Co2Ni2PtSi3 (Pm)

Co2Ni2PtSi3 was derived from Co2Ni2GeSi3 (Pm; itself made from NiSi by substitution) by replacing Ge by Pt.

How was it computed?
We optimised the atoms and lattice with plane-wave PBE in VASP, keeping the symmetry. We then ran r2SCAN (VASP) on the result. For comparison we relaxed it with the machine-learned potential SevenNet-l3i5.

Computing times, on virtual CPUs of a shared server
Method | k-points | One run
PBE (VASP) | 7×11×6 | 2.9 min on 16 CPUs
r2SCAN (VASP) | 7×11×6 | 16 min on 12 CPUs
SevenNet-l3i5 | n/a | under 1 s on 1 CPU
One run is the wall time to compute the 8-atom cell from scratch, at fixed geometry with those k-points, plus any analysis of its bands, orbitals and charges, which differs between methods.

The cell's proportions changed by 28% as it relaxed. The density of states is a broadened average over interpolated bands, and can be 20% or more from the value at the Fermi level itself. The spins were started parallel, and another order may lie lower.

Where are the atoms?
The crystal is monoclinic (Pm). Its primitive cell in extended XYZ format, in Å:
8
Lattice="5.6371 0 0.0861 0 2.7568 0 0.0935 0 6.3996" pbc="T T T"
Si 4.639 1.378 3.635
Si 1.168 0 2.788
Si 3.828 0 0.351
Co 2.921 0 4.307
Co 2.941 1.378 2.155
Ni 5.662 0 5.139
Ni 5.46 1.378 1.438
Pt 1.94 1.378 6.217

What is known of its stability?
At 0 K, SevenNet-l3i5 finds it unstable, with imaginary vibration in a supercell of 16 atoms (down to 61i cm⁻¹).

What does the calculation predict?
Property | PBE | SevenNet-l3i5 | r2SCAN
Formation energy (eV/atom) | −0.308 | −0.361 | n/a
Spin moment per atom (μB) | 0.16 | n/a | 0.26
Volume per atom (Å³) | 12.43 | 12.75 | n/a
Bulk modulus (GPa) | n/a | 156 | n/a
Density of states at E_F (states/eV per atom) | 0.68 | n/a | 0.52

It has no band gap in PBE, and the states at the Fermi level are mainly Co d and Ni d.